Crystal record: Pb2NiZn7O10 (P3m1)

The starting structure is that of MgZn4O5 (P3m1), with the Zn on one of its sites replaced by Ni, and Mg replaced by Pb.

VASP relaxed the atoms and the lattice in PBE+U, with PBE PAW potentials (O, Ni_pv, Zn, Pb_d), a 520 eV cutoff, Gaussian smearing of 0.05 eV, U = 6.2 eV on Ni d and 8×8×1 k-points along the computed cell's own vectors. r2SCAN was run once at that geometry, with no U, from the same starting spins. The spins are collinear and spin–orbit coupling is left out, so no moment has an orbital part. An atom's moment is the part within a sphere round it, so the atoms' moments needn't add up to the cell's. In a test, such moments on V to Ni lay typically 0.2 to 0.4 μB from measured ordered moments.

Computing times, on virtual CPUs of a shared Intel Xeon server
Method | k-points | Work | Runs | Total CPU time
PBE+U (VASP) | 8×8×1 | 1 cell of 20 atoms, relaxed | 4 | 9.9 h
r2SCAN (VASP) | 8×8×1 | 1 cell of 20 atoms, fixed geometry | 1 | 98 min
A total includes any relaxation, mostly from another method's geometry, and further runs for band edges, spin states, other properties or references, whose cells and meshes can differ.

A machine-learned potential finds that the relaxed structure, once disturbed, distorts and gains about 11 meV per atom or more. The atoms moved far, or the cell changed much in shape, as it relaxed. So its bonds may not be those of the starting structure. In a metal, r2SCAN tends to overstate moments. The PBE+U formation energy is against the pure elements, each relaxed by the same method but with no U on Ni. It includes the fitted corrections of Wang et al. (2021) that the Materials Project uses: −0.687 eV for each O and −2.541 eV for each Ni. In a test on known compounds, such values lay typically 0.05 eV per atom from measured enthalpies, and over 0.18 in one case of ten. It doesn't show whether the crystal is stable against other compounds.

The crystal is trigonal (P3m1). Its 20-atom cell in POSCAR format:
Pb2NiZn7O10
1.0
3.3651 0 0
-1.6826 2.9143 0
0 0 28.2613
O Ni Zn Pb
10 1 7 2
Direct
0 0 0.8754
0 0 0.694
0 0 0.5123
0 0 0.3349
0 0 0.1053
0.3333 0.6667 0.7849
0.3333 0.6667 0.6032
0.3333 0.6667 0.4219
0.3333 0.6667 0.1959
0.3333 0.6667 0.9662
0 0 0.4059
0 0 0.9481
0 0 0.767
0 0 0.5853
0 0 0.1776
0.3333 0.6667 0.8578
0.3333 0.6667 0.6762
0.3333 0.6667 0.4944
0.3333 0.6667 0.2906
0.3333 0.6667 0.061

Spin moments in μB, in the same order of atoms:
PBE+U: 0.00 0.00 0.01 0.03 0.00 0.00 0.00 0.22 0.00 0.00 1.68 0.00 0.00 0.00 0.00 0.00 0.00 0.00 0.00 0.00
r2SCAN: 0.00 0.00 0.01 0.06 0.00 0.00 0.00 0.25 0.00 0.00 1.63 0.00 0.00 0.00 0.00 0.00 0.00 0.00 −0.01 0.00

Net spin moment of the 20-atom cell: PBE+U gives 2.00 μB, r2SCAN gives 2.00 μB
Formation energy: PBE+U gives −1.510 eV/atom
Volume: PBE+U gives 13.86 Å³ per atom

In PBE+U the state given has parallel spins, and no gap or one of under 0.1 eV. Its spins started with sizes of 3 μB on Ni. The crystal was relaxed from a start with parallel spins. No other order was tried, so the true one is left open. The relaxation kept the symmetry of the atoms and their starting spins. Any distortions of under 0.02 Å were then averaged out.